Tetragonal TaCo2In from first principles

The starting structure is a calculated one from the Alexandria database (agm003176070).

Quantum ESPRESSO relaxed the cell in PBEsol, with GBRV 1.5 ultrasoft PBEsol pseudopotentials, cutoffs of 50 Ry for the orbitals and 400 Ry for the density, and Gaussian smearing of 0.1 eV. That geometry also served for the hybrid HSE06 (VASP). A copy was also relaxed with the machine-learned potential PET-OMat-S.

Computing times, on virtual CPUs of a shared Intel Xeon server
Method | k-points | One run
PBEsol (Quantum ESPRESSO) | 12×12×6 | 1.7 min on 8 CPUs
v2-sregTM (VASP) | 12×12×6 | not given
r2SCAN (VASP) | 12×12×6 | not given
HSE06 (VASP) | 10×10×6 | not given
RPA@PBEsol (VASP) | n/a | not given
PET-OMat-S | n/a | under 1 s on 1 CPU
PBEsol+DMFT (w2dynamics) | 20×20×10 | not given
One run is the wall time to compute the 4-atom cell from scratch, at fixed geometry with those k-points, plus any analysis of its bands, orbitals and charges, which differs between methods. HSE06 (VASP) takes its exact exchange from every second k-point along each axis. The RPA's time for a cell covers about twenty starts of its program, on the primitive cell and several k-meshes, which count as one run. DMFT's k-points and times are for primitive cells, which can have fewer atoms, and one run covers its bands and all the iterations of its loop.

HSE06 tends to make a metal's bands too wide and its moments too large, so a GGA is often nearer to measurement. The density of states is a broadened average over interpolated bands, and can be 20% or more from the value at the Fermi level itself. Bulk TaCo2In was computed with parallel spins. At its relaxed geometry under PBEsol, the lower of two antiparallel starts ends about 20 meV per magnetic atom higher, and no other order was tried.

The crystal is tetragonal (P4/mmm). Its primitive cell in extended XYZ format, in Å:
4
Lattice="3.0836 0 0 0 3.0836 0 0 0 6.0213" pbc="T T T"
Co 0 0 1.337
Co 0 0 4.684
In 1.542 1.542 3.011
Ta 1.542 1.542 0

At 0 K, PET-OMat-S finds no imaginary vibration in a supercell of 16 atoms. The RPA's numerical error is about 5 meV per atom in a crystal with a clear gap and 15 in one without (40 in a magnetic metal), or at times three times that, so it doesn't resolve smaller differences. Its formation energies count from magnetic elements whose own energies can be 0.1 to 0.2 eV per atom off. In RPA@PBEsol (VASP), at the PBEsol geometry and so with some strain energy, this crystal's formation energy from the elements is −0.085 eV/atom.

Property | Method and value
Formation energy (eV/atom) | PBEsol gives −0.111, PET-OMat-S gives −0.117
Spin moment per atom (μB) | PBEsol gives 0.31, HSE06 gives 0.57
Volume per atom (Å³) | PBEsol gives 14.31, PET-OMat-S gives 15.04
Bulk modulus (GPa) | PET-OMat-S gives 145
Density of states at E_F (states/eV per atom) | PBEsol gives 0.81, HSE06 gives 0.23

It has no band gap in PBEsol, and the states at the Fermi level are mainly Co d. It has none in HSE06 either. All-electron PBEsol in the program Elk has no result, as it failed a test of convergence. Dynamical mean-field theory (PBEsol+DMFT in w2dynamics; U = 7.3 eV and J = 0.88 eV on Co d) describes the paramagnet at 600 K. Such results depend on U and J. The paramagnet is a Fermi liquid. It has a mass enhancement of 1.6 and no large unscreened d moment.